Relaxed structures: FeMn

One point defect at a time was put into FeMn: Fe-on-Mn antisite; Fe vacancy. The perfect cell has 32 atoms. Its lattice was held, and the atoms relaxed.

FeMn (Pm-3m), spin-polarized, relaxed in PBEsol (GPAW):
{"group": "Pm-3m", "cell": {"a": 2.783}, "sites": [["Fe", "1b", 0.5, 0.5, 0.5], ["Mn", "1a", 0, 0, 0]]}

A neutral Fe-on-Mn antisite in FeMn (Pm-3m), 32-atom cell, spin-polarized, relaxed in PBEsol (GPAW):
{"group": "Fm-3m", "cell": {"a": 11.133}, "sites": [["Fe", "4a", 0, 0, 0], ["Fe", "32f", 0.125, 0.125, 0.125], ["Fe", "32f", 0.1251, 0.1251, 0.3749], ["Mn", "4b", 0, 0, 0.5], ["Mn", "8c", 0.25, 0.25, 0.25], ["Mn", "24d", 0, 0.25, 0.25], ["Mn", "24e", 0, 0, 0.251]]}

A neutral Fe vacancy in FeMn (Pm-3m), 32-atom cell, spin-polarized, relaxed in PBEsol (GPAW):
{"group": "Fm-3m", "cell": {"a": 11.133}, "sites": [["Fe", "4b", 0, 0, 0.5], ["Fe", "8c", 0.25, 0.25, 0.25], ["Fe", "24d", 0, 0.25, 0.25], ["Fe", "24e", 0, 0, 0.2502], ["Mn", "32f", 0.1211, 0.1211, 0.1211], ["Mn", "32f", 0.1256, 0.1256, 0.3744]]}
